Relaxed structures: Fe4Rh5Zn

Films of Fe4Rh5Zn with (110) faces were cut to different thicknesses. Each has the bulk's composition, and bare surfaces. The in-plane lattice was held at the bulk's, and all atoms relaxed.

Fe4Rh5Zn (P4/mmm), spin-polarized, relaxed in r2SCAN+rVV10:
{"group": "P4/mmm", "cell": {"a": 2.985, "c": 14.872}, "sites": [["Fe", "2g", 0, 0, 0.1005], ["Fe", "2g", 0, 0, 0.3029], ["Rh", "1c", 0.5, 0.5, 0], ["Rh", "2h", 0.5, 0.5, 0.2001], ["Rh", "2h", 0.5, 0.5, 0.3978], ["Zn", "1b", 0, 0, 0.5]]}

The (110) surface of Fe4Rh5Zn (P4/mmm), 4.2 Å film, spin-polarized, relaxed in r2SCAN:
20
Lattice="14.9242 0 0 0 4.2356 0 0 0 15.0988" pbc="T T F"
Zn 7.462 2.118 6.385
Fe 1.51 2.118 6.486
Fe 4.527 2.118 6.493
Fe 10.397 2.118 6.493
Fe 13.415 2.118 6.486
Rh 0 0 6.604
Rh 2.976 0 6.602
Rh 5.932 0 6.585
Rh 8.992 0 6.585
Rh 11.948 0 6.602
Rh 0 2.118 8.494
Rh 2.976 2.118 8.497
Rh 5.932 2.118 8.514
Rh 8.992 2.118 8.514
Rh 11.948 2.118 8.497
Fe 1.51 0 8.613
Fe 4.527 0 8.606
Fe 10.397 0 8.606
Fe 13.415 0 8.613
Zn 7.462 0 8.713

The (110) surface of Fe4Rh5Zn (P4/mmm), 4.2 Å film, spin-polarized, relaxed in PBEsol:
20
Lattice="14.8155 0 0 0 4.1979 0 0 0 15.0988" pbc="T T F"
Zn 7.408 2.099 6.345
Fe 1.501 2.099 6.494
Fe 4.499 2.099 6.492
Fe 10.317 2.099 6.492
Fe 13.315 2.099 6.494
Rh 0 0 6.612
Rh 2.961 0 6.61
Rh 5.889 0 6.605
Rh 8.927 0 6.605
Rh 11.855 0 6.61
Rh 0 2.099 8.487
Rh 2.961 2.099 8.489
Rh 5.889 2.099 8.494
Rh 8.927 2.099 8.494
Rh 11.855 2.099 8.489
Fe 1.501 0 8.605
Fe 4.499 0 8.607
Fe 10.317 0 8.607
Fe 13.315 0 8.605
Zn 7.408 0 8.754

The (110) surface of Fe4Rh5Zn (P4/mmm), 6.3 Å film, spin-polarized, relaxed in r2SCAN:
30
Lattice="14.9242 0 0 0 4.2356 0 0 0 17.1975" pbc="T T F"
Zn 7.462 2.118 6.381
Fe 1.492 2.118 6.456
Fe 4.5 2.118 6.49
Fe 10.425 2.118 6.49
Fe 13.432 2.118 6.456
Rh 0 0 6.585
Rh 2.972 0 6.587
Rh 5.937 0 6.559
Rh 8.987 0 6.559
Rh 11.952 0 6.587
Fe 1.496 0 8.599
Fe 4.509 0 8.599
Zn 7.462 0 8.599
Fe 10.416 0 8.599
Fe 13.428 0 8.599
Rh 0 2.118 8.599
Rh 2.974 2.118 8.599
Rh 5.932 2.118 8.599
Rh 8.992 2.118 8.599
Rh 11.951 2.118 8.599
Rh 0 0 10.612
Rh 2.972 0 10.61
Rh 5.937 0 10.638
Rh 8.987 0 10.638
Rh 11.952 0 10.61
Fe 1.492 2.118 10.742
Fe 4.5 2.118 10.707
Fe 10.425 2.118 10.707
Fe 13.432 2.118 10.742
Zn 7.462 2.118 10.817

The (110) surface of Fe4Rh5Zn (P4/mmm), 6.3 Å film, spin-polarized, relaxed in PBEsol:
30
Lattice="14.8155 0 0 0 4.1979 0 0 0 17.1975" pbc="T T F"
Zn 7.408 2.099 6.366
Fe 1.488 2.099 6.47
Fe 4.468 2.099 6.505
Fe 10.348 2.099 6.505
Fe 13.327 2.099 6.47
Rh 0 0 6.603
Rh 2.948 0 6.6
Rh 5.87 0 6.581
Rh 8.945 0 6.581
Rh 11.868 0 6.6
Fe 1.489 0 8.599
Fe 4.468 0 8.599
Zn 7.408 0 8.599
Fe 10.347 0 8.599
Fe 13.326 0 8.599
Rh 0 2.099 8.599
Rh 2.945 2.099 8.599
Rh 5.897 2.099 8.599
Rh 8.918 2.099 8.599
Rh 11.871 2.099 8.599
Rh 0 0 10.594
Rh 2.948 0 10.597
Rh 5.87 0 10.616
Rh 8.945 0 10.616
Rh 11.868 0 10.597
Fe 1.488 2.099 10.727
Fe 4.468 2.099 10.692
Fe 10.348 2.099 10.692
Fe 13.327 2.099 10.727
Zn 7.408 2.099 10.832

The (110) surface of Fe4Rh5Zn (P4/mmm), 8.4 Å film, spin-polarized, relaxed in r2SCAN:
40
Lattice="14.9242 0 0 0 4.2356 0 0 0 19.2963" pbc="T T F"
Fe 1.484 2.118 6.427
Zn 7.462 2.118 6.359
Fe 13.44 2.118 6.427
Fe 4.485 2.118 6.453
Fe 10.439 2.118 6.453
Rh 0 0 6.594
Rh 2.971 0 6.594
Rh 5.941 0 6.56
Rh 8.983 0 6.56
Rh 11.953 0 6.594
Fe 1.5 0 8.578
Fe 4.519 0 8.584
Zn 7.462 0 8.615
Fe 10.405 0 8.584
Fe 13.424 0 8.578
Rh 0 2.118 8.588
Rh 2.976 2.118 8.584
Rh 5.928 2.118 8.575
Rh 8.996 2.118 8.575
Rh 11.949 2.118 8.584
Rh 0 0 10.709
Rh 2.976 0 10.713
Rh 5.928 0 10.722
Rh 8.996 0 10.722
Rh 11.949 0 10.713
Fe 1.5 2.118 10.718
Fe 4.519 2.118 10.712
Zn 7.462 2.118 10.682
Fe 10.405 2.118 10.712
Fe 13.424 2.118 10.718
Rh 0 2.118 12.702
Rh 2.971 2.118 12.702
Rh 5.941 2.118 12.736
Rh 8.983 2.118 12.736
Rh 11.953 2.118 12.702
Fe 4.485 0 12.844
Fe 10.439 0 12.844
Fe 1.484 0 12.869
Zn 7.462 0 12.937
Fe 13.44 0 12.869

The (110) surface of Fe4Rh5Zn (P4/mmm), 8.4 Å film, spin-polarized, relaxed in PBEsol:
40
Lattice="14.8155 0 0 0 4.1979 0 0 0 19.2963" pbc="T T F"
Zn 7.408 2.099 6.35
Fe 1.483 2.099 6.464
Fe 4.447 2.099 6.475
Fe 10.368 2.099 6.475
Fe 13.332 2.099 6.464
Rh 0 0 6.608
Rh 2.942 0 6.616
Rh 5.883 0 6.592
Rh 8.933 0 6.592
Rh 11.874 0 6.616
Fe 1.482 0 8.601
Fe 4.476 0 8.597
Zn 7.408 0 8.627
Fe 10.339 0 8.597
Fe 13.333 0 8.601
Rh 0 2.099 8.578
Rh 2.957 2.099 8.586
Rh 5.885 2.099 8.573
Rh 8.931 2.099 8.573
Rh 11.859 2.099 8.586
Rh 0 0 10.718
Rh 2.957 0 10.71
Rh 5.885 0 10.723
Rh 8.931 0 10.723
Rh 11.859 0 10.71
Fe 1.482 2.099 10.695
Fe 4.476 2.099 10.699
Zn 7.408 2.099 10.669
Fe 10.339 2.099 10.699
Fe 13.333 2.099 10.695
Rh 0 2.099 12.689
Rh 2.942 2.099 12.681
Rh 5.883 2.099 12.704
Rh 8.933 2.099 12.704
Rh 11.874 2.099 12.681
Fe 1.483 0 12.832
Fe 4.447 0 12.821
Fe 10.368 0 12.821
Fe 13.332 0 12.832
Zn 7.408 0 12.946

The (110) surface of Fe4Rh5Zn (P4/mmm), 8.4 Å film, spin-polarized, relaxed in r2SCAN+rVV10:
40
Lattice="14.8716 0 0 0 4.2217 0 0 0 19.2963" pbc="T T F"
Fe 1.48 2.111 6.43
Zn 7.436 2.111 6.362
Fe 13.391 2.111 6.43
Fe 4.471 2.111 6.454
Fe 10.401 2.111 6.454
Rh 0 0 6.601
Rh 2.963 0 6.601
Rh 5.924 0 6.567
Rh 8.947 0 6.567
Rh 11.909 0 6.601
Fe 1.496 0 8.583
Fe 4.505 0 8.589
Zn 7.436 0 8.62
Fe 10.367 0 8.589
Fe 13.376 0 8.583
Rh 0 2.111 8.59
Rh 2.967 2.111 8.586
Rh 5.91 2.111 8.576
Rh 8.961 2.111 8.576
Rh 11.905 2.111 8.586
Rh 0 0 10.706
Rh 2.967 0 10.71
Rh 5.91 0 10.721
Rh 8.961 0 10.721
Rh 11.905 0 10.71
Fe 1.496 2.111 10.713
Fe 4.505 2.111 10.708
Zn 7.436 2.111 10.676
Fe 10.367 2.111 10.708
Fe 13.376 2.111 10.713
Rh 0 2.111 12.695
Rh 2.963 2.111 12.695
Rh 5.924 2.111 12.729
Rh 8.947 2.111 12.729
Rh 11.909 2.111 12.695
Fe 4.471 0 12.843
Fe 10.401 0 12.843
Fe 1.48 0 12.866
Zn 7.436 0 12.934
Fe 13.391 0 12.866
